Relaxed structures: ZnSbBiO

In ZnSbBiO at 3 GPa, every O atom was replaced by S or Se. Each began in the structure of ZnSbBiO, and the atoms and the lattice relaxed at 3 GPa within its symmetry.

ZnSbBiO (P4/nmm), at 3 GPa, relaxed in r2SCAN (VASP):
{"group": "P4/nmm", "origin": 2, "cell": {"a": 3.959, "c": 9.969}, "sites": [["Bi", "2c", 0.25, 0.25, 0.3046], ["O", "2a", 0.25, 0.75, 0], ["Sb", "2c", 0.25, 0.25, 0.8847], ["Zn", "2b", 0.25, 0.75, 0.5]]}

ZnSbBiO (P4/nmm), at 3 GPa, relaxed in PBEsol (VASP):
{"group": "P4/nmm", "origin": 2, "cell": {"a": 3.932, "c": 9.895}, "sites": [["Bi", "2c", 0.25, 0.25, 0.3017], ["O", "2a", 0.25, 0.75, 0], ["Sb", "2c", 0.25, 0.25, 0.8829], ["Zn", "2b", 0.25, 0.75, 0.5]]}

ZnSbBiO (P4/nmm), at 3 GPa, relaxed in optB88-vdW (SIESTA):
{"group": "P4/nmm", "origin": 2, "cell": {"a": 4.028, "c": 10.065}, "sites": [["Bi", "2c", 0.25, 0.25, 0.3008], ["O", "2a", 0.25, 0.75, 0], ["Sb", "2c", 0.25, 0.25, 0.8822], ["Zn", "2b", 0.25, 0.75, 0.5]]}

ZnSbBiS (P4/nmm), at 3 GPa, relaxed in r2SCAN (VASP):
{"group": "P4/nmm", "origin": 2, "cell": {"a": 4.509, "c": 9.145}, "sites": [["Bi", "2c", 0.25, 0.25, 0.3147], ["S", "2a", 0.25, 0.75, 0], ["Sb", "2c", 0.25, 0.25, 0.8484], ["Zn", "2b", 0.25, 0.75, 0.5]]}

ZnSbBiS (P4/nmm), at 3 GPa, relaxed in PBEsol (VASP):
{"group": "P4/nmm", "origin": 2, "cell": {"a": 4.519, "c": 8.618}, "sites": [["Bi", "2c", 0.25, 0.25, 0.3045], ["S", "2a", 0.25, 0.75, 0], ["Sb", "2c", 0.25, 0.25, 0.8376], ["Zn", "2b", 0.25, 0.75, 0.5]]}

ZnSbBiS (P4/nmm), at 3 GPa, relaxed in optB88-vdW (SIESTA):
{"group": "P4/nmm", "origin": 2, "cell": {"a": 4.625, "c": 8.869}, "sites": [["Bi", "2c", 0.25, 0.25, 0.3066], ["S", "2a", 0.25, 0.75, 0], ["Sb", "2c", 0.25, 0.25, 0.8371], ["Zn", "2b", 0.25, 0.75, 0.5]]}

ZnSbBiSe (P4/nmm), at 3 GPa, relaxed in r2SCAN (VASP):
{"group": "P4/nmm", "origin": 2, "cell": {"a": 4.709, "c": 8.806}, "sites": [["Bi", "2c", 0.25, 0.25, 0.3194], ["Sb", "2c", 0.25, 0.25, 0.833], ["Se", "2a", 0.25, 0.75, 0], ["Zn", "2b", 0.25, 0.75, 0.5]]}

ZnSbBiSe (P4/nmm), at 3 GPa, relaxed in PBEsol (VASP):
{"group": "P4/nmm", "origin": 2, "cell": {"a": 4.704, "c": 8.291}, "sites": [["Bi", "2c", 0.25, 0.25, 0.3065], ["Sb", "2c", 0.25, 0.25, 0.8162], ["Se", "2a", 0.25, 0.75, 0], ["Zn", "2b", 0.25, 0.75, 0.5]]}

ZnSbBiSe (P4/nmm), at 3 GPa, relaxed in optB88-vdW (SIESTA):
{"group": "P4/nmm", "origin": 2, "cell": {"a": 4.835, "c": 8.518}, "sites": [["Bi", "2c", 0.25, 0.25, 0.312], ["Sb", "2c", 0.25, 0.25, 0.8158], ["Se", "2a", 0.25, 0.75, 0], ["Zn", "2b", 0.25, 0.75, 0.5]]}
